Relaxed structures: PtNiTe4

In PtNiTe4, a fraction x of the Pt atoms was replaced by Pd. Every composition used one cell of 12 atoms with 2 of these sites, and the atoms and the lattice relaxed.

PtNiTe4 (P2/m), relaxed in vdW-DF3-opt1 (Quantum ESPRESSO):
{"group": "P2/m", "cell": {"a": 5.22, "b": 3.95, "c": 6.851, "beta": 90.24}, "sites": [["Ni", "1a", 0, 0, 0], ["Pt", "1f", 0, 0.5, 0.5], ["Te", "2m", 0.2641, 0, 0.3251], ["Te", "2n", 0.2474, 0.5, 0.845]]}

PdPtNi2Te8 (C2/m), relaxed in rVV10 (our DFT code):
{"group": "C2/m", "cell": {"a": 10.734, "b": 8.063, "c": 6.997, "beta": 90.03}, "sites": [["Ni", "4g", 0, 0.2511, 0], ["Pd", "2c", 0, 0, 0.5], ["Pt", "2d", 0, 0.5, 0.5], ["Te", "4i", 0.1236, 0, 0.1565], ["Te", "4i", 0.124, 0.5, 0.1568], ["Te", "8j", 0.13, 0.2512, 0.6778]]}

PdPtNi2Te8 (C2/m), relaxed in vdW-DF3-opt1 (Quantum ESPRESSO):
{"group": "C2/m", "cell": {"a": 10.39, "b": 7.893, "c": 6.857, "beta": 90.11}, "sites": [["Ni", "4g", 0, 0.2491, 0], ["Pd", "2d", 0, 0.5, 0.5], ["Pt", "2c", 0, 0, 0.5], ["Te", "4i", 0.1247, 0.5, 0.8446], ["Te", "4i", 0.125, 0, 0.8447], ["Te", "8j", 0.132, 0.2492, 0.3221]]}

PdPtNi2Te8 (C2/m), relaxed in HSE06+D3(BJ) (our DFT code):
{"group": "C2/m", "cell": {"a": 9.993, "b": 7.79, "c": 6.775, "beta": 90.3}, "sites": [["Ni", "4g", 0, 0.2489, 0], ["Pd", "2d", 0, 0.5, 0.5], ["Pt", "2c", 0, 0, 0.5], ["Te", "4i", 0.1274, 0.5, 0.844], ["Te", "4i", 0.1279, 0, 0.8446], ["Te", "8j", 0.135, 0.2492, 0.3232]]}

PdNiTe4 (P2/m), relaxed in r2SCAN+D3(BJ) (our DFT code):
{"group": "P2/m", "cell": {"a": 5.19, "b": 3.943, "c": 6.868, "beta": 90.19}, "sites": [["Ni", "1a", 0, 0, 0], ["Pd", "1f", 0, 0.5, 0.5], ["Te", "2m", 0.261, 0, 0.3206], ["Te", "2n", 0.2523, 0.5, 0.8449]]}

PdNiTe4 (P2/m), relaxed in rVV10 (our DFT code):
{"group": "P2/m", "cell": {"a": 5.338, "b": 4.029, "c": 7.011, "beta": 90.16}, "sites": [["Ni", "1a", 0, 0, 0], ["Pd", "1f", 0, 0.5, 0.5], ["Te", "2m", 0.2591, 0, 0.6812], ["Te", "2n", 0.2507, 0.5, 0.1567]]}

PdNiTe4 (P2/m), relaxed in HSE06+D3(BJ) (our DFT code):
{"group": "P2/m", "cell": {"a": 4.973, "b": 3.887, "c": 6.793, "beta": 90.41}, "sites": [["Ni", "1a", 0, 0, 0], ["Pd", "1f", 0, 0.5, 0.5], ["Te", "2m", 0.2693, 0, 0.3209], ["Te", "2n", 0.2581, 0.5, 0.8449]]}
